Relaxed structures: MgTi2C

Films of MgTi2C with (11-20) faces were cut to different thicknesses. Each has the bulk's composition, and bare surfaces. Indices refer to the conventional cell of the ordered crystal (R-3m). The in-plane lattice was held at the bulk's, and all atoms relaxed.

The (11-20) surface of MgTi2C (R-3m), 4.6 Å film, relaxed in r2SCAN:
12
Lattice="7.6453 0.0044 0 -1.2503 5.2005 0 0 0 16.0687" pbc="T T F"
Mg -0.625 2.6 6.528
C 3.823 0.002 6.551
Ti 2.314 1.299 6.681
Ti 4.081 3.906 6.681
Mg 0 0 8.034
Ti 4.735 1.128 8.034
C 3.198 2.602 8.034
Ti 1.66 4.077 8.034
Ti 2.314 1.299 9.387
Ti 4.081 3.906 9.387
C 3.823 0.002 9.518
Mg -0.625 2.6 9.54

The (11-20) surface of MgTi2C (R-3m), 4.6 Å film, relaxed in PBEsol:
12
Lattice="7.5785 -0.0001 0 -1.2425 5.1679 0 0 0 16.0687" pbc="T T F"
Mg -0.621 2.584 6.496
C 3.789 0 6.562
Ti 2.3 1.307 6.681
Ti 4.036 3.861 6.681
Mg 0 0 8.034
Ti 4.699 1.124 8.034
C 3.168 2.584 8.034
Ti 1.637 4.044 8.034
Ti 2.3 1.307 9.388
Ti 4.036 3.861 9.388
C 3.789 0 9.506
Mg -0.621 2.584 9.572

The (11-20) surface of MgTi2C (R-3m), 6.1 Å film, relaxed in r2SCAN:
16
Lattice="7.6453 0.0044 0 -1.2503 5.2005 0 0 0 17.603" pbc="T T F"
C 3.823 0.002 6.566
Ti 2.37 1.301 6.575
Mg -0.625 2.6 6.55
Ti 4.025 3.904 6.575
Mg 0 0 7.949
C 3.198 2.602 7.92
Ti 4.722 1.119 8.1
Ti 1.673 4.086 8.1
Ti 2.298 1.486 9.503
Ti 4.097 3.719 9.503
C 3.823 0.002 9.683
Mg -0.625 2.6 9.654
Ti 4.65 1.304 11.028
C 3.198 2.602 11.037
Ti 1.745 3.901 11.028
Mg 0 0 11.053

The (11-20) surface of MgTi2C (R-3m), 6.1 Å film, relaxed in PBEsol:
16
Lattice="7.5785 -0.0001 0 -1.2425 5.1679 0 0 0 17.603" pbc="T T F"
Mg -0.621 2.584 6.531
C 3.789 0 6.573
Ti 2.351 1.313 6.59
Ti 3.985 3.854 6.59
Mg 0 0 7.949
C 3.168 2.584 7.948
Ti 4.682 1.112 8.1
Ti 1.655 4.056 8.1
Ti 2.276 1.472 9.503
Ti 4.06 3.695 9.503
C 3.789 0 9.655
Mg -0.621 2.584 9.654
Ti 4.606 1.27 11.013
C 3.168 2.584 11.03
Ti 1.73 3.897 11.013
Mg 0 0 11.072

The (11-20) surface of MgTi2C (R-3m), 7.7 Å film, relaxed in r2SCAN:
20
Lattice="7.6453 0.0044 0 -1.2503 5.2005 0 0 0 19.1373" pbc="T T F"
Mg -0.625 2.6 6.494
C 3.823 0.002 6.579
Ti 2.365 1.316 6.572
Ti 4.03 3.889 6.572
C 3.198 2.602 7.947
Mg 0 0 7.989
Ti 4.728 1.133 8.058
Ti 1.667 4.072 8.058
C 3.823 0.002 9.569
Ti 2.32 1.484 9.569
Mg -0.625 2.6 9.569
Ti 4.075 3.721 9.569
Mg 0 0 11.149
Ti 4.728 1.133 11.079
Ti 1.667 4.072 11.079
C 3.198 2.602 11.19
C 3.823 0.002 12.558
Ti 2.365 1.316 12.566
Mg -0.625 2.6 12.643
Ti 4.03 3.889 12.566

The (11-20) surface of MgTi2C (R-3m), 7.7 Å film, relaxed in PBEsol:
20
Lattice="7.5785 -0.0001 0 -1.2425 5.1679 0 0 0 19.1373" pbc="T T F"
Mg -0.621 2.584 6.479
C 3.789 0 6.587
Ti 2.345 1.327 6.595
Ti 3.991 3.841 6.595
Mg 0 0 7.989
C 3.168 2.584 7.982
Ti 4.688 1.123 8.059
Ti 1.648 4.044 8.059
C 3.789 0 9.569
Ti 2.297 1.47 9.569
Mg -0.621 2.584 9.569
Ti 4.039 3.698 9.569
Mg 0 0 11.148
Ti 4.688 1.123 11.078
Ti 1.648 4.044 11.078
C 3.168 2.584 11.155
Ti 2.345 1.327 12.542
Ti 3.991 3.841 12.542
C 3.789 0 12.55
Mg -0.621 2.584 12.658

The (11-20) surface of MgTi2C (R-3m), 9.2 Å film, relaxed in r2SCAN:
24
Lattice="7.6453 0.0044 0 -1.2503 5.2005 0 0 0 20.6717" pbc="T T F"
Mg -0.625 2.6 6.514
C 3.823 0.002 6.567
Ti 2.37 1.318 6.564
Ti 4.025 3.887 6.564
C 3.198 2.602 7.949
Mg 0 0 7.962
Ti 4.733 1.126 8.057
Ti 1.662 4.079 8.057
Ti 2.321 1.477 9.537
Ti 4.074 3.728 9.537
C 3.823 0.002 9.584
Mg -0.625 2.6 9.595
Mg 0 0 11.077
Ti 4.7 1.128 11.135
C 3.198 2.602 11.088
Ti 1.695 4.077 11.135
Ti 2.288 1.479 12.615
Ti 4.107 3.726 12.615
C 3.823 0.002 12.722
Mg -0.625 2.6 12.71
Ti 4.65 1.286 14.107
C 3.198 2.602 14.105
Ti 1.745 3.919 14.107
Mg 0 0 14.158

The (11-20) surface of MgTi2C (R-3m), 9.2 Å film, relaxed in PBEsol:
24
Lattice="7.5785 -0.0001 0 -1.2425 5.1679 0 0 0 20.6717" pbc="T T F"
Mg -0.621 2.584 6.502
C 3.789 0 6.581
Ti 2.348 1.327 6.591
Ti 3.988 3.841 6.591
Mg 0 0 7.966
C 3.168 2.584 7.982
Ti 4.69 1.118 8.067
Ti 1.646 4.05 8.067
Ti 2.298 1.466 9.539
Ti 4.038 3.702 9.539
C 3.789 0 9.587
Mg -0.621 2.584 9.598
Mg 0 0 11.074
Ti 4.659 1.118 11.132
C 3.168 2.584 11.084
Ti 1.677 4.05 11.132
Ti 2.268 1.466 12.605
Ti 4.068 3.702 12.605
C 3.789 0 12.69
Mg -0.621 2.584 12.705
Ti 4.609 1.257 14.081
C 3.168 2.584 14.091
Ti 1.727 3.911 14.081
Mg 0 0 14.17
